Relaxed structures: YScInN3

In YScInN3, every In atom was replaced by Al or Ga. Each began in the structure of YScInN3, and the atoms and the lattice relaxed within its symmetry.

YScInN3 (Imm2), relaxed in LDA (VASP):
{"group": "Imm2", "cell": {"a": 3.286, "b": 4.657, "c": 9.746}, "sites": [["In", "2a", 0, 0, 0.6691], ["N", "2b", 0, 0.5, 0.332], ["N", "2b", 0, 0.5, 0.6756], ["N", "2b", 0, 0.5, 0.9877], ["Sc", "2a", 0, 0, 0.3337], ["Y", "2a", 0, 0, 0.0018]]}

YScInN3 (Imm2), relaxed in BLYP (SIESTA):
{"group": "Imm2", "cell": {"a": 3.396, "b": 4.812, "c": 10.097}, "sites": [["In", "2a", 0, 0, 0.6703], ["N", "2b", 0, 0.5, 0.3339], ["N", "2b", 0, 0.5, 0.6751], ["N", "2b", 0, 0.5, 0.985], ["Sc", "2a", 0, 0, 0.3338], ["Y", "2a", 0, 0, 0.0018]]}

YScAlN3 (Imm2), unstable to distortion according to a learned potential, relaxed in LDA (VASP):
{"group": "Imm2", "cell": {"a": 3.12, "b": 4.595, "c": 9.376}, "sites": [["Al", "2a", 0, 0, 0.6685], ["N", "2b", 0, 0.5, 0.0099], ["N", "2b", 0, 0.5, 0.3126], ["N", "2b", 0, 0.5, 0.6773], ["Sc", "2a", 0, 0, 0.3323], ["Y", "2a", 0, 0, 0.9994]]}

YScGaN3 (Imm2), unstable to distortion according to a learned potential, relaxed in LDA (VASP):
{"group": "Imm2", "cell": {"a": 3.171, "b": 4.627, "c": 9.417}, "sites": [["Ga", "2a", 0, 0, 0.6705], ["N", "2b", 0, 0.5, 0.0005], ["N", "2b", 0, 0.5, 0.3168], ["N", "2b", 0, 0.5, 0.6768], ["Sc", "2a", 0, 0, 0.3333], ["Y", "2a", 0, 0, 0.0022]]}

YScGaN3 (Imm2), unstable to distortion according to a learned potential, relaxed in BLYP (SIESTA):
{"group": "Imm2", "cell": {"a": 3.286, "b": 4.758, "c": 9.777}, "sites": [["Ga", "2a", 0, 0, 0.6743], ["N", "2b", 0, 0.5, 0.3182], ["N", "2b", 0, 0.5, 0.6756], ["N", "2b", 0, 0.5, 0.9939], ["Sc", "2a", 0, 0, 0.3333], ["Y", "2a", 0, 0, 0.0047]]}

YScGaN3 (Imm2), held on the lattice of YScInN3, relaxed in LDA (VASP):
{"group": "Imm2", "cell": {"a": 3.286, "b": 4.657, "c": 9.746}, "sites": [["Ga", "2a", 0, 0, 0.6799], ["N", "2b", 0, 0.5, 0.315], ["N", "2b", 0, 0.5, 0.6739], ["N", "2b", 0, 0.5, 0.9888], ["Sc", "2a", 0, 0, 0.335], ["Y", "2a", 0, 0, 0.0074]]}
